Relaxed structures: In3Al3P5Sb

In In3Al3P5Sb, one Al atom in 6 (site 3 of 3) was replaced by Fe or Sn. All runs used one cell of 24 atoms, in which the atoms and the lattice relaxed.

Fe substituting for Al (site 3 of 3) in In3Al3P5Sb (Pm), 1 in 6, spin-polarized, relaxed in r2SCAN (VASP):
24
Lattice="-5.8473 4.003 0.017 5.8473 4.003 -0.017 0.0367 -4.003 -12.3275" pbc="T T T"
In 2.941 2.001 -10.656
In -2.91 2.001 -10.604
P -4.463 -0.004 -10.519
P 1.385 0.004 -10.536
In 0.357 -0.001 -8.217
Sb 4.25 2.001 -8.156
In 0.357 4.004 -8.217
Sb -1.597 2.001 -8.118
P 1.583 -0.002 -5.987
P 1.583 4.005 -5.987
Al 2.873 2.001 -5.871
Al -2.969 2.001 -5.828
In -0.037 0.022 -3.962
P 4.249 2.001 -3.983
In -0.037 3.981 -3.962
P -1.618 2.001 -3.933
Fe -2.971 2.001 -2.001
Al 2.873 2.001 -2.031
P -4.294 3.996 -1.926
P 1.553 4.009 -1.943
P -1.349 2.001 -0.265
Al -0.022 0.019 -0.163
Al -0.022 3.984 -0.163
P -1.35 6.004 -0.247

Fe substituting for Al (site 3 of 3) in In3Al3P5Sb (Pm), 1 in 6, spin-polarized, relaxed in PBEsol (VASP):
24
Lattice="-5.8182 3.9737 0.0163 5.8182 3.9737 -0.0163 0.0351 -3.9737 -12.2884" pbc="T T T"
In -2.894 1.987 -10.572
In 2.929 1.987 -10.649
P -4.446 -0.003 -10.486
P 1.373 0.003 -10.503
In 0.361 -0.002 -8.19
In 0.361 3.975 -8.19
Sb -1.599 1.987 -8.089
Sb 4.216 1.987 -8.148
P 1.565 -0.001 -5.961
P 1.565 3.975 -5.961
Al 2.865 1.987 -5.855
Al -2.949 1.987 -5.79
P 4.24 1.987 -3.968
In -0.03 0.027 -3.935
P -1.632 1.987 -3.862
In -0.03 3.947 -3.935
Fe -2.96 1.987 -2.001
Al 2.858 1.987 -2.028
P -4.248 3.927 -1.919
P 1.57 4.02 -1.936
P -1.37 1.987 -0.319
Al -0.026 0.02 -0.17
Al -0.026 3.953 -0.17
P -1.345 5.96 -0.247

Sn substituting for Al (site 3 of 3) in In3Al3P5Sb (Pm), 1 in 6, relaxed in r2SCAN (VASP):
24
Lattice="-5.7749 4.1521 0.0182 5.7749 4.1521 -0.0182 0.0385 -4.1521 -12.4222" pbc="T T T"
In -2.876 2.076 -10.659
P -4.382 0.01 -10.579
P 1.392 -0.01 -10.597
In 2.859 2.076 -10.574
In 0.273 0.001 -8.281
In 0.273 4.151 -8.281
Sb -1.524 2.076 -8.216
Sb 4.258 2.076 -8.162
P 1.598 0.005 -6.069
P 1.598 4.147 -6.069
Al -2.961 2.076 -6.002
Al 2.843 2.076 -5.939
In -0.033 0.011 -4.085
P -1.541 2.076 -4.128
In -0.033 4.141 -4.085
P 4.233 2.076 -4.024
Sn -3.019 2.076 -2.007
Al 2.923 2.076 -2.038
P 1.448 3.938 -1.969
P -4.327 4.366 -1.951
P -1.282 6.228 -0.228
Al -0.022 0.021 -0.097
P -1.294 2.076 -0.084
Al -0.022 4.131 -0.097

Sn substituting for Al (site 3 of 3) in In3Al3P5Sb (Pm), 1 in 6, relaxed in PBEsol (VASP):
24
Lattice="-5.7414 4.1465 0.0168 5.7414 4.1465 -0.0168 0.0354 -4.1465 -12.3803" pbc="T T T"
P 1.385 -0.014 -10.556
In -2.86 2.073 -10.624
P -4.356 0.014 -10.539
In 2.834 2.073 -10.544
In 0.27 0 -8.253
In 0.27 4.146 -8.253
Sb -1.517 2.073 -8.189
Sb 4.228 2.073 -8.141
P 1.582 0.007 -6.05
Al -2.954 2.073 -5.979
P 1.582 4.139 -6.05
Al 2.821 2.073 -5.919
In -0.033 0.011 -4.071
P -1.529 2.073 -4.105
In -0.033 4.136 -4.071
P 4.221 2.073 -4.013
Sn -3.008 2.073 -2
Al 2.915 2.073 -2.031
P 1.446 3.941 -1.966
P -4.295 4.352 -1.949
P -1.269 6.22 -0.221
Al -0.027 0.018 -0.095
P -1.29 2.073 -0.088
Al -0.027 4.128 -0.095
